Relaxed structures from a DFT study of interstitial Cr in BN (F-43m)

They can include metastable forms and reference structures, such as a clean host or a free molecule. Learned potentials proposed many of the starting structures, and made any amorphous part.

A periodic cell (B140CrN140, charge -2), relaxed in r2SCAN with forces of up to 0.11 eV/Å left:
281
Lattice="0 -10.829 -7.2194 10.829 7.2194 0 7.2194 0 10.829" pbc="T T T"
N 0.898 -9.92 -6.323
N 2.707 -8.129 -6.329
N 9.915 -4.505 -6.315
B 3.61 -9.031 -5.424
B 1.81 -7.225 -5.421
B 5.417 -7.229 -5.421
B 7.226 -5.42 -5.417
B 9.03 -3.608 -5.421
B 10.831 -1.801 -5.42
N 4.573 -4.556 -4.561
N 2.702 -9.923 -4.516
N 0.903 -8.122 -4.514
N 4.513 -8.129 -4.521
N 2.715 -6.339 -4.532
N 6.333 -6.336 -4.519
N 8.134 -4.516 -4.52
N 6.355 -2.715 -4.539
N 9.93 -2.705 -4.515
B 1.805 -9.021 -3.611
B 3.618 -7.229 -3.612
B 7.226 -7.23 -3.609
B 5.459 -5.459 -3.609
B 1.838 -5.425 -3.604
B 9.024 -5.42 -3.607
B 7.245 -3.623 -3.619
B 10.831 -3.609 -3.611
B 9.031 -1.805 -3.612
B 10.834 0.004 -3.607
B 3.813 -3.847 -3.516
N 4.705 -2.781 -2.76
N 2.704 -8.121 -2.706
N 6.318 -8.126 -2.711
N 4.544 -6.357 -2.707
N 8.13 -6.329 -2.704
N 2.827 -4.66 -2.745
N 6.38 -4.552 -2.718
N 9.929 -4.515 -2.706
Cr 2.703 -2.651 -2.685
N 8.137 -2.714 -2.712
N 11.729 -2.705 -2.707
N 6.338 -0.903 -2.717
N 9.929 -0.906 -2.707
N 8.119 0.895 -2.707
N 11.731 0.896 -2.699
B 3.604 -9.017 -1.805
B 5.421 -7.232 -1.801
B 3.629 -5.454 -1.773
B 7.24 -5.436 -1.8
B 10.833 -5.416 -1.806
B 5.498 -3.659 -1.787
B 9.031 -3.616 -1.802
B 12.632 -3.608 -1.807
B 7.239 -1.814 -1.801
B 10.828 -1.806 -1.8
B 5.433 0.016 -1.818
B 9.017 -0.012 -1.799
B 12.633 0.005 -1.788
B 7.223 1.805 -1.805
B 10.798 1.768 -1.784
B 1.518 -3.565 -1.539
B 4.085 -2.109 -1.501
N 4.503 -8.121 -0.898
N 8.113 -8.111 -0.907
N 2.704 -6.337 -0.876
N 6.322 -6.324 -0.898
N 9.931 -6.319 -0.903
N 4.555 -4.545 -0.924
N 8.139 -4.524 -0.895
N 11.732 -4.511 -0.902
N 6.387 -2.722 -0.883
N 9.928 -2.713 -0.897
N 13.531 -2.704 -0.903
N 0.87 -0.881 -0.908
N 4.598 -0.851 -0.881
N 8.127 -0.91 -0.898
N 11.724 -0.91 -0.895
N 6.331 0.912 -0.907
N 9.901 0.874 -0.891
N 8.114 2.703 -0.896
N 9.875 4.514 -0.865
N 11.64 2.603 -0.823
N 2.432 -2.795 -0.734
B 3.853 -3.259 -0.349
B 5.4 -9.011 -0.003
B 3.601 -7.216 0.014
B 7.212 -7.214 0.001
B 5.398 -5.414 0.009
B 9.03 -5.422 0.003
B 12.636 -5.413 -0.003
B 7.24 -3.619 0.015
B 10.83 -3.613 0.005
B 14.434 -3.603 -0.001
B 1.734 -1.797 0.041
B 5.454 -1.798 0.028
B 9.023 -1.814 0.01
B 12.63 -1.803 0.007
B 3.607 -0.015 -0.023
B 7.227 0.001 0.004
B 10.816 -0.017 0.019
B 5.414 1.799 -0.007
B 9.014 1.796 0.01
B 7.216 3.607 0.001
B 9.006 5.417 0.011
B 12.629 1.786 0.071
B 10.776 3.599 0.054
N 6.302 -8.108 0.902
N 4.5 -6.318 0.912
N 8.122 -6.317 0.906
N 11.735 -6.317 0.9
N 6.317 -4.515 0.91
N 9.93 -4.517 0.907
N 13.535 -4.51 0.902
N 4.542 -2.674 0.928
N 8.133 -2.716 0.919
N 11.73 -2.711 0.907
N 15.331 -2.697 0.901
N 2.695 -0.898 0.902
N 6.353 -0.889 0.921
N 9.915 -0.918 0.914
N 13.53 -0.908 0.913
N 4.51 0.899 0.894
N 8.119 0.902 0.908
N 11.697 0.859 0.931
N 6.315 2.702 0.898
N 9.895 2.696 0.93
N 8.111 4.51 0.909
N 13.44 2.613 1
N 11.665 4.512 0.959
B 7.204 -9.008 1.796
B 5.4 -7.208 1.804
B 9.024 -7.219 1.804
B 7.213 -5.413 1.809
B 10.832 -5.417 1.805
B 5.392 -3.608 1.802
B 9.028 -3.612 1.816
B 12.635 -3.61 1.807
B 16.233 -3.597 1.8
B 3.603 -1.816 1.793
B 7.224 -1.805 1.815
B 10.826 -1.811 1.815
B 14.434 -1.8 1.806
B 1.802 0.001 1.798
B 5.413 -0.003 1.8
B 9.019 -0.002 1.811
B 12.622 -0.01 1.823
B 7.214 1.803 1.804
B 10.817 1.794 1.823
B 14.388 1.816 1.8
B 9.009 3.608 1.817
B 12.628 3.569 1.801
B 10.805 5.411 1.823
N 6.306 -9.912 2.702
N 8.118 -8.115 2.704
N 6.313 -6.314 2.711
N 9.928 -6.315 2.707
N 4.503 -4.513 2.713
N 8.121 -4.512 2.711
N 11.735 -4.516 2.706
N 15.334 -4.505 2.704
N 6.31 -2.706 2.706
N 9.928 -2.711 2.716
N 13.54 -2.708 2.705
N 4.502 -0.898 2.703
N 8.119 -0.899 2.712
N 11.729 -0.915 2.715
N 15.337 -0.899 2.71
N 6.309 0.906 2.703
N 9.914 0.904 2.71
N 13.528 0.875 2.737
N 8.114 2.706 2.707
N 11.701 2.699 2.737
N 9.908 4.513 2.722
N 13.528 4.51 2.707
N 11.725 6.321 2.711
B 7.211 -10.82 3.597
B 9.025 -9.032 3.594
B 7.219 -7.211 3.611
B 10.831 -7.226 3.601
B 5.408 -5.408 3.609
B 9.025 -5.408 3.616
B 12.639 -5.418 3.604
B 7.207 -3.602 3.605
B 10.835 -3.609 3.616
B 14.444 -3.609 3.603
B 5.4 -1.801 3.599
B 9.02 -1.794 3.608
B 12.641 -1.808 3.61
B 16.242 -1.798 3.603
B 3.604 0.003 3.601
B 7.207 0.006 3.602
B 10.827 0.011 3.6
B 14.431 -0.003 3.615
B 5.41 1.804 3.606
B 9.017 1.814 3.602
B 12.626 1.798 3.613
B 10.819 3.607 3.612
B 14.432 3.611 3.6
B 12.633 5.411 3.601
N 8.126 -6.311 4.516
N 11.736 -6.327 4.5
N 6.317 -4.507 4.519
N 9.93 -4.504 4.517
N 13.55 -4.517 4.501
N 4.507 -2.704 4.512
N 8.093 -2.695 4.49
N 11.75 -2.708 4.499
N 15.35 -2.705 4.503
N 6.292 -0.892 4.497
N 9.926 -0.864 4.474
N 13.545 -0.91 4.515
N 17.147 -0.897 4.509
N 4.501 0.909 4.507
N 8.106 0.926 4.491
N 11.73 0.905 4.513
N 15.343 0.904 4.514
N 9.919 2.718 4.507
N 13.534 2.709 4.512
N 11.729 4.514 4.51
N 13.533 6.322 4.509
B 7.23 -5.399 5.429
B 10.834 -5.428 5.399
B 5.413 -3.604 5.419
B 9.014 -3.557 5.411
B 12.659 -3.61 5.394
B 7.184 -1.794 5.395
B 10.843 -1.775 5.375
B 14.455 -1.808 5.404
B 5.398 0.01 5.407
B 12.64 0.001 5.412
B 16.249 0.007 5.413
B 9.014 0.053 5.368
B 7.209 1.816 5.409
B 10.828 1.824 5.398
B 14.439 1.807 5.411
B 9.025 3.607 5.413
B 12.636 3.613 5.408
B 14.436 5.419 5.409
N 9.859 -2.549 6.161
N 8.028 -0.827 6.245
N 8.139 -4.491 6.34
N 6.307 -2.702 6.324
N 11.751 -0.894 6.303
N 15.353 -0.902 6.312
N 6.291 0.924 6.307
N 13.545 0.905 6.313
N 17.15 0.907 6.32
N 9.927 0.956 6.273
N 11.737 2.718 6.31
N 15.338 2.709 6.317
N 13.537 4.517 6.314
N 15.331 6.325 6.314
B 9.108 -1.513 6.951
B 12.676 -1.812 7.183
B 7.181 0.033 7.21
B 10.84 0.046 7.195
B 14.446 -0.002 7.216
B 9.015 1.818 7.205
B 12.643 1.812 7.212
B 16.235 1.799 7.225
B 10.832 3.609 7.215
B 14.441 3.614 7.218
B 16.239 5.423 7.219
B 7.203 -3.618 7.268
N 9.845 -0.714 7.953
N 6.29 -0.882 8.119
N 8.085 0.94 8.108
N 11.752 0.927 8.109
N 9.926 2.712 8.115
N 13.543 2.713 8.117
N 17.11 2.679 8.135
N 15.337 4.516 8.122
N 7.952 -2.789 8.268
B 7.172 -1.796 9.046
B 9.011 0.011 8.972
B 10.831 1.801 9.013
B 12.637 3.607 9.019
B 16.23 3.607 9.037
B 14.439 5.416 9.023
N 9.926 0.898 9.907
N 11.734 2.706 9.919
N 13.537 4.51 9.923

A periodic cell (B140CrN140, charge -1, net moment 1 μB), relaxed in r2SCAN with forces of up to 0.13 eV/Å left:
281
Lattice="0 -10.829 -7.2194 10.829 7.2194 0 7.2194 0 10.829" pbc="T T T"
N 0.899 -9.923 -6.32
N 2.706 -8.13 -6.331
N 9.921 -4.507 -6.317
B 3.607 -9.027 -5.423
B 1.809 -7.226 -5.425
B 5.414 -7.228 -5.425
B 7.221 -5.418 -5.418
B 9.025 -3.608 -5.418
B 10.83 -1.803 -5.416
N 4.574 -4.557 -4.567
N 2.701 -9.919 -4.512
N 0.901 -8.12 -4.513
N 4.511 -8.128 -4.522
N 2.715 -6.341 -4.537
N 6.332 -6.337 -4.52
N 8.126 -4.516 -4.516
N 6.336 -2.714 -4.525
N 9.926 -2.706 -4.513
B 1.801 -9.02 -3.61
B 3.617 -7.229 -3.616
B 7.225 -7.229 -3.614
B 5.458 -5.462 -3.612
B 1.841 -5.429 -3.618
B 9.023 -5.416 -3.61
B 7.231 -3.62 -3.611
B 10.827 -3.607 -3.609
B 5.433 -1.821 -3.623
B 9.025 -1.806 -3.609
B 10.832 0.004 -3.607
B 3.833 -3.868 -3.512
N 2.838 -4.672 -2.762
N 2.704 -8.12 -2.708
N 6.318 -8.127 -2.714
N 4.543 -6.356 -2.706
N 8.129 -6.325 -2.709
N 6.355 -4.549 -2.701
N 9.925 -4.512 -2.707
N 4.661 -2.795 -2.705
Cr 2.681 -2.683 -2.748
N 8.125 -2.712 -2.706
N 11.727 -2.705 -2.706
N 6.319 -0.91 -2.707
N 9.924 -0.903 -2.705
N 8.113 0.893 -2.706
N 11.734 0.902 -2.703
B 3.603 -9.02 -1.806
B 5.423 -7.233 -1.805
B 3.627 -5.465 -1.783
B 7.237 -5.433 -1.8
B 10.828 -5.414 -1.806
B 5.47 -3.651 -1.761
B 9.024 -3.613 -1.802
B 12.629 -3.607 -1.806
B 7.224 -1.815 -1.797
B 10.826 -1.805 -1.803
B 5.411 0.001 -1.812
B 9.016 -0.007 -1.801
B 12.631 0 -1.799
B 7.214 1.8 -1.805
B 10.809 1.783 -1.797
B 1.534 -3.517 -1.572
B 3.876 -2.036 -1.503
N 4.504 -8.119 -0.901
N 8.115 -8.112 -0.913
N 2.703 -6.336 -0.881
N 6.322 -6.325 -0.898
N 9.928 -6.317 -0.904
N 4.522 -4.544 -0.882
N 8.131 -4.52 -0.896
N 11.729 -4.512 -0.903
N 6.352 -2.723 -0.876
N 9.925 -2.709 -0.9
N 13.53 -2.705 -0.904
N 0.893 -0.892 -0.913
N 4.546 -0.883 -0.866
N 8.119 -0.909 -0.9
N 11.726 -0.905 -0.899
N 6.315 0.898 -0.906
N 9.912 0.888 -0.896
N 8.11 2.702 -0.9
N 9.881 4.516 -0.869
N 2.641 -2.738 -0.757
N 11.68 2.645 -0.833
B 5.399 -9.011 -0.003
B 3.605 -7.225 0.011
B 7.217 -7.217 0
B 5.416 -5.428 0.012
B 9.027 -5.418 0.003
B 12.632 -5.414 -0.002
B 3.613 -3.63 0.03
B 7.236 -3.616 0.016
B 10.828 -3.611 0.001
B 14.433 -3.605 -0.003
B 1.773 -1.784 0.034
B 5.425 -1.823 0.02
B 9.022 -1.809 0.004
B 12.629 -1.805 0.002
B 3.6 0.004 -0.008
B 7.214 -0.006 0
B 10.822 -0.007 0.007
B 5.408 1.798 -0.01
B 9.011 1.8 0.002
B 12.629 1.779 0.029
B 7.212 3.607 -0.003
B 10.785 3.609 0.04
B 9.005 5.416 0.009
N 6.305 -8.11 0.902
N 4.511 -6.324 0.915
N 8.123 -6.318 0.904
N 11.731 -6.317 0.899
N 2.702 -4.538 0.933
N 6.321 -4.519 0.912
N 9.929 -4.514 0.904
N 13.533 -4.511 0.899
N 4.514 -2.716 0.933
N 8.13 -2.711 0.913
N 11.729 -2.709 0.903
N 15.331 -2.699 0.9
N 2.697 -0.887 0.915
N 6.325 -0.906 0.915
N 9.922 -0.906 0.906
N 13.532 -0.907 0.909
N 4.506 0.902 0.896
N 8.114 0.9 0.899
N 11.724 0.887 0.918
N 6.311 2.702 0.894
N 9.902 2.705 0.919
N 8.108 4.513 0.906
N 11.703 4.516 0.932
B 7.206 -9.01 1.797
B 5.411 -7.216 1.812
B 9.024 -7.219 1.803
B 7.222 -5.415 1.81
B 10.83 -5.416 1.805
B 5.412 -3.612 1.817
B 9.027 -3.611 1.811
B 12.633 -3.61 1.804
B 16.232 -3.599 1.8
B 3.603 -1.805 1.811
B 7.22 -1.805 1.81
B 10.828 -1.806 1.808
B 14.436 -1.804 1.806
B 1.8 0.009 1.808
B 5.407 -0.001 1.799
B 9.018 0.003 1.801
B 12.631 -0.007 1.814
B 7.211 1.803 1.797
B 10.822 1.806 1.807
B 14.435 1.794 1.822
B 9.009 3.613 1.809
B 12.625 3.606 1.815
B 10.816 5.419 1.815
N 6.31 -9.918 2.704
N 8.12 -8.118 2.704
N 6.319 -6.315 2.714
N 9.927 -6.317 2.706
N 4.512 -4.516 2.718
N 8.122 -4.512 2.71
N 11.732 -4.514 2.704
N 15.335 -4.507 2.704
N 6.309 -2.707 2.705
N 9.927 -2.705 2.708
N 13.538 -2.707 2.703
N 4.5 -0.898 2.702
N 8.115 -0.895 2.701
N 11.732 -0.903 2.706
N 15.341 -0.902 2.711
N 6.306 0.905 2.697
N 9.922 0.914 2.693
N 13.536 0.894 2.719
N 8.114 2.709 2.699
N 11.726 2.707 2.711
N 9.916 4.517 2.709
N 13.53 4.512 2.711
N 11.725 6.323 2.711
B 7.219 -10.822 3.599
B 9.022 -9.032 3.595
B 7.223 -7.215 3.612
B 10.829 -7.226 3.599
B 5.417 -5.413 3.618
B 9.027 -5.409 3.614
B 12.636 -5.418 3.601
B 7.209 -3.602 3.603
B 10.832 -3.607 3.61
B 14.443 -3.609 3.602
B 5.399 -1.8 3.598
B 9.017 -1.79 3.598
B 12.64 -1.806 3.605
B 16.246 -1.801 3.609
B 3.601 0.005 3.604
B 7.205 0.009 3.593
B 10.826 0.018 3.59
B 14.441 -0.002 3.617
B 5.409 1.804 3.601
B 9.019 1.82 3.59
B 12.633 1.804 3.612
B 10.825 3.616 3.604
B 14.436 3.609 3.611
B 12.628 5.417 3.608
N 8.125 -6.311 4.516
N 11.734 -6.327 4.496
N 6.318 -4.508 4.519
N 9.929 -4.503 4.513
N 13.547 -4.515 4.498
N 4.505 -2.704 4.51
N 8.088 -2.692 4.481
N 11.747 -2.705 4.495
N 15.346 -2.706 4.507
N 6.287 -0.891 4.488
N 9.925 -0.856 4.463
N 13.542 -0.903 4.511
N 17.148 -0.898 4.515
N 4.5 0.91 4.505
N 8.107 0.932 4.479
N 11.733 0.909 4.504
N 15.344 0.903 4.518
N 9.925 2.722 4.495
N 13.535 2.709 4.513
N 11.729 4.516 4.51
N 13.53 6.321 4.51
B 7.232 -5.4 5.429
B 10.832 -5.43 5.393
B 5.412 -3.605 5.418
B 9.008 -3.556 5.397
B 12.656 -3.609 5.392
B 7.178 -1.79 5.383
B 10.839 -1.774 5.365
B 14.448 -1.807 5.41
B 5.396 0.011 5.404
B 12.636 0 5.413
B 16.247 0.002 5.419
B 9.009 0.06 5.354
B 7.209 1.816 5.404
B 10.827 1.826 5.392
B 14.439 1.806 5.417
B 9.026 3.611 5.408
B 12.633 3.613 5.412
B 14.434 5.418 5.411
N 9.839 -2.537 6.135
N 8.017 -0.822 6.234
N 8.139 -4.489 6.337
N 6.306 -2.7 6.317
N 11.74 -0.899 6.306
N 15.343 -0.903 6.319
N 6.287 0.927 6.305
N 13.539 0.904 6.315
N 17.149 0.907 6.322
N 9.924 0.953 6.265
N 11.734 2.715 6.31
N 15.338 2.707 6.318
N 13.534 4.516 6.314
N 15.331 6.324 6.311
B 9.086 -1.512 6.924
B 7.177 0.038 7.203
B 10.832 0.042 7.185
B 14.435 -0.004 7.221
B 9.015 1.819 7.2
B 12.637 1.809 7.215
B 16.234 1.797 7.226
B 10.829 3.609 7.215
B 14.438 3.612 7.217
B 16.236 5.422 7.216
B 7.199 -3.613 7.255
N 9.828 -0.731 7.937
N 6.289 -0.88 8.116
N 8.085 0.938 8.104
N 11.74 0.913 8.109
N 9.924 2.709 8.115
N 13.538 2.71 8.118
N 17.116 2.682 8.131
N 15.335 4.514 8.121
N 7.946 -2.772 8.253
B 7.169 -1.788 9.04
B 9.006 0.014 8.963
B 10.828 1.797 9.012
B 12.632 3.607 9.019
B 16.229 3.607 9.033
B 14.437 5.416 9.021
N 9.921 0.896 9.905
N 11.729 2.703 9.917
N 13.535 4.51 9.92

A periodic cell (B140CrN140, charge +1, net moment 1 μB), relaxed in r2SCAN:
281
Lattice="0 -10.829 -7.2194 10.829 7.2194 0 7.2194 0 10.829" pbc="T T T"
N 0.9 -9.929 -6.323
N 2.702 -8.125 -6.323
N 9.926 -4.51 -6.321
B 3.6 -9.023 -5.418
B 1.799 -7.227 -5.42
B 5.408 -7.222 -5.42
B 7.219 -5.413 -5.415
B 9.026 -3.609 -5.417
B 10.826 -1.807 -5.417
N 2.699 -9.923 -4.514
N 0.897 -8.124 -4.513
N 4.504 -8.12 -4.516
N 2.704 -6.326 -4.516
N 6.322 -6.328 -4.513
N 4.545 -4.548 -4.524
N 8.123 -4.514 -4.513
N 6.322 -2.711 -4.51
N 9.925 -2.709 -4.512
B 1.797 -9.025 -3.61
B 3.606 -7.231 -3.608
B 7.222 -7.224 -3.612
B 5.455 -5.461 -3.595
B 1.796 -5.446 -3.621
B 9.027 -5.415 -3.61
B 7.234 -3.619 -3.606
B 10.827 -3.609 -3.609
B 5.447 -1.799 -3.617
B 9.024 -1.809 -3.61
B 10.82 -0.008 -3.611
B 3.827 -3.848 -3.486
Cr 2.699 -2.631 -2.784
N 2.7 -8.122 -2.705
N 6.309 -8.117 -2.712
N 4.521 -6.337 -2.695
N 8.128 -6.322 -2.708
N 2.722 -4.623 -2.661
N 6.35 -4.545 -2.691
N 9.926 -4.512 -2.707
N 8.122 -2.713 -2.703
N 11.727 -2.707 -2.706
N 6.32 -0.906 -2.704
N 9.921 -0.908 -2.706
N 8.114 0.896 -2.707
N 11.721 0.892 -2.702
N 4.652 -2.78 -2.636
B 3.6 -9.025 -1.803
B 5.417 -7.233 -1.795
B 7.243 -5.436 -1.793
B 10.83 -5.413 -1.805
B 9.029 -3.616 -1.8
B 12.629 -3.61 -1.803
B 7.23 -1.813 -1.795
B 10.825 -1.81 -1.802
B 5.423 0.011 -1.818
B 9.014 -0.01 -1.804
B 12.626 -0.014 -1.796
B 7.214 1.807 -1.808
B 10.792 1.769 -1.801
B 3.628 -5.478 -1.747
B 1.681 -3.744 -1.671
B 5.499 -3.674 -1.742
B 3.828 -1.93 -1.568
N 4.501 -8.121 -0.897
N 8.114 -8.11 -0.912
N 2.704 -6.345 -0.872
N 6.322 -6.328 -0.893
N 9.929 -6.316 -0.903
N 4.531 -4.547 -0.868
N 8.132 -4.521 -0.893
N 11.729 -4.512 -0.901
N 6.35 -2.727 -0.868
N 9.924 -2.71 -0.899
N 13.531 -2.707 -0.901
N 0.913 -0.91 -0.921
N 4.543 -0.891 -0.869
N 8.118 -0.909 -0.898
N 11.725 -0.909 -0.897
N 6.312 0.902 -0.907
N 9.91 0.887 -0.897
N 8.112 2.706 -0.902
N 9.905 4.51 -0.885
N 2.722 -2.755 -0.793
N 11.687 2.638 -0.834
B 5.397 -9.013 0.002
B 3.607 -7.238 0.022
B 7.219 -7.22 0.006
B 5.431 -5.441 0.028
B 9.031 -5.419 0.007
B 12.632 -5.412 0
B 7.244 -3.624 0.026
B 10.828 -3.612 0.003
B 14.433 -3.609 0.002
B 1.796 -1.792 0.027
B 5.455 -1.821 0.045
B 9.025 -1.81 0.006
B 12.63 -1.811 0.006
B 3.593 0.011 0.005
B 7.216 0 -0.002
B 10.822 -0.012 0.007
B 5.405 1.807 -0.007
B 9.011 1.804 0
B 12.63 1.76 0.046
B 7.21 3.613 -0.002
B 10.794 3.61 0.031
B 9.012 5.418 0.004
B 3.629 -3.667 0.063
N 6.305 -8.114 0.906
N 4.513 -6.329 0.92
N 8.124 -6.32 0.907
N 11.729 -6.315 0.902
N 2.708 -4.541 0.932
N 6.326 -4.524 0.918
N 9.929 -4.514 0.908
N 13.532 -4.511 0.904
N 4.522 -2.722 0.922
N 8.129 -2.711 0.916
N 11.728 -2.709 0.906
N 15.336 -2.707 0.905
N 2.703 -0.898 0.906
N 6.321 -0.903 0.912
N 9.921 -0.905 0.906
N 13.534 -0.913 0.914
N 4.501 0.904 0.897
N 8.112 0.904 0.897
N 11.725 0.883 0.921
N 6.306 2.709 0.896
N 9.91 2.709 0.91
N 8.111 4.517 0.903
N 11.723 4.51 0.909
B 7.204 -9.008 1.802
B 5.414 -7.223 1.817
B 9.023 -7.218 1.807
B 7.226 -5.422 1.816
B 10.828 -5.414 1.807
B 5.421 -3.622 1.821
B 9.029 -3.612 1.813
B 12.632 -3.611 1.807
B 16.239 -3.608 1.805
B 3.604 -1.807 1.812
B 7.221 -1.806 1.811
B 10.828 -1.806 1.807
B 14.438 -1.811 1.812
B 1.797 0.005 1.808
B 5.403 0.004 1.802
B 9.018 0.007 1.798
B 12.634 -0.014 1.818
B 7.208 1.809 1.795
B 10.823 1.809 1.806
B 14.442 1.786 1.83
B 9.012 3.618 1.804
B 12.63 3.605 1.817
B 10.822 5.42 1.806
N 6.315 -9.926 2.706
N 8.119 -8.12 2.708
N 6.319 -6.319 2.717
N 9.925 -6.314 2.711
N 4.514 -4.519 2.718
N 8.122 -4.512 2.713
N 11.728 -4.51 2.711
N 15.337 -4.51 2.707
N 6.308 -2.708 2.704
N 9.925 -2.703 2.711
N 13.535 -2.709 2.71
N 4.498 -0.899 2.698
N 8.112 -0.891 2.698
N 11.731 -0.903 2.708
N 15.341 -0.907 2.714
N 6.301 0.911 2.695
N 9.921 0.92 2.69
N 13.538 0.892 2.719
N 8.113 2.717 2.694
N 11.73 2.71 2.707
N 9.923 4.519 2.701
N 13.534 4.511 2.708
N 11.728 6.319 2.707
B 9.018 -9.026 3.601
B 7.22 -7.219 3.614
B 10.824 -7.22 3.605
B 5.417 -5.418 3.62
B 9.022 -5.41 3.615
B 12.63 -5.412 3.607
B 7.206 -3.606 3.601
B 10.828 -3.604 3.611
B 14.438 -3.609 3.608
B 5.394 -1.801 3.598
B 9.014 -1.786 3.59
B 12.638 -1.803 3.607
B 16.244 -1.806 3.612
B 3.597 0.003 3.607
B 7.199 0.014 3.588
B 10.829 0.026 3.583
B 14.442 -0.005 3.618
B 5.403 1.808 3.605
B 9.019 1.831 3.584
B 12.637 1.806 3.611
B 10.828 3.621 3.603
B 14.437 3.608 3.614
B 12.631 5.417 3.611
N 8.122 -6.314 4.518
N 11.725 -6.316 4.51
N 6.316 -4.51 4.518
N 9.923 -4.495 4.522
N 13.534 -4.51 4.514
N 4.506 -2.705 4.51
N 8.084 -2.689 4.479
N 11.734 -2.7 4.509
N 15.342 -2.709 4.513
N 6.28 -0.889 4.482
N 13.539 -0.904 4.515
N 17.147 -0.904 4.515
N 9.923 -0.846 4.458
N 4.497 0.91 4.505
N 8.101 0.943 4.471
N 11.734 0.912 4.503
N 15.343 0.9 4.518
N 9.927 2.726 4.491
N 13.536 2.709 4.511
N 11.731 4.517 4.509
N 13.531 6.32 4.511
B 9.009 0.086 5.33
B 7.221 -5.409 5.418
B 10.815 -5.425 5.404
B 5.409 -3.608 5.416
B 8.994 -3.559 5.385
B 12.645 -3.599 5.405
B 7.163 -1.787 5.366
B 10.834 -1.753 5.355
B 14.446 -1.805 5.412
B 5.39 0.012 5.405
B 12.641 0.008 5.408
B 16.245 -0.001 5.416
B 7.203 1.824 5.405
B 10.831 1.836 5.387
B 14.439 1.807 5.414
B 9.028 3.615 5.408
B 12.635 3.616 5.413
B 14.433 5.417 5.414
N 9.802 -2.503 6.14
N 7.992 -0.794 6.21
N 8.133 -4.496 6.327
N 6.311 -2.7 6.314
N 11.736 -0.896 6.311
N 15.341 -0.905 6.32
N 6.281 0.932 6.306
N 13.538 0.905 6.315
N 17.145 0.903 6.319
N 9.924 0.96 6.26
N 11.734 2.717 6.31
N 15.338 2.707 6.317
N 13.535 4.516 6.316
N 15.334 6.322 6.314
B 9.051 -1.445 6.86
B 7.2 -3.624 7.229
B 14.441 0.002 7.217
B 7.164 0.05 7.204
B 10.834 0.063 7.166
B 9.014 1.83 7.2
B 12.638 1.816 7.212
B 16.233 1.798 7.22
B 10.83 3.614 7.216
B 14.437 3.613 7.217
B 16.236 5.418 7.217
N 9.802 -0.725 7.916
N 6.311 -0.898 8.115
N 8.084 0.94 8.105
N 11.734 0.911 8.111
N 9.923 2.711 8.117
N 13.535 2.712 8.119
N 17.124 2.687 8.127
N 15.337 4.514 8.122
N 8.027 -2.798 8.212
B 7.2 -1.813 9.037
B 8.993 0.032 8.971
B 10.825 1.808 9.015
B 12.63 3.613 9.021
B 16.23 3.607 9.027
B 14.434 5.417 9.024
N 9.921 0.896 9.906
N 11.725 2.708 9.922
N 13.531 4.514 9.926
B 7.22 0 10.82
